Computed properties of AgAlSSe (Cc)

AgAlSSe was derived from CuAlSSe (Cc; itself made from CuGaSe2 by substitution) by replacing Cu by Ag.

We optimised the atoms and lattice with plane-wave PBE in VASP, keeping the symmetry. For comparison we relaxed it with the machine-learned potential PET-OMAD-S+D3(BJ).

Computing times, on virtual CPUs of a shared server
Method | k-points | One run
PBE (VASP) | 5×5×4 | 2.2 min on 1 CPU
PET-OMAD-S+D3(BJ) | n/a | under 1 s on 1 CPU
One run is the wall time to compute the 8-atom cell from scratch, at fixed geometry with those k-points, plus any analysis of its bands, orbitals and charges, which differs between methods.

The formation energy's elemental references include the S8 molecule.

data_AgAlSSe
_symmetry_space_group_name_H-M 'Cc'
_symmetry_Int_Tables_number 9
_cell_length_a 8.317
_cell_length_b 8.329
_cell_length_c 6.752
_cell_angle_alpha 90
_cell_angle_beta 126.98
_cell_angle_gamma 90
loop_
_atom_site_label
_atom_site_fract_x
_atom_site_fract_y
_atom_site_fract_z
Al1 0.118 0.1196 0.9996
S1 0.0167 0.1001 0.247
Ag1 0.1346 0.6407 0.0005
Se1 0.4807 0.1393 0.253

Al has 2 S at 2.28 to 2.29 and 2 Se at 2.41 to 2.42 Å; Ag has 2 S at 2.56 to 2.57 and 2 Se at 2.68 to 2.70 Å.

At 0 K, PBE finds no imaginary vibration at the zone centre.

Property | PBE | PET-OMAD-S+D3(BJ)
Band gap (eV) | 1.46 | n/a
Formation energy (eV/atom) | −0.689 | −0.642
Volume per atom (Å³) | 23.35 | 21.47
Bulk modulus (GPa) | n/a | 57

In PBE the gap is direct; the valence edge is mainly Ag d, Se p and S p; the conduction edge is mainly Ag s, S s and Se s.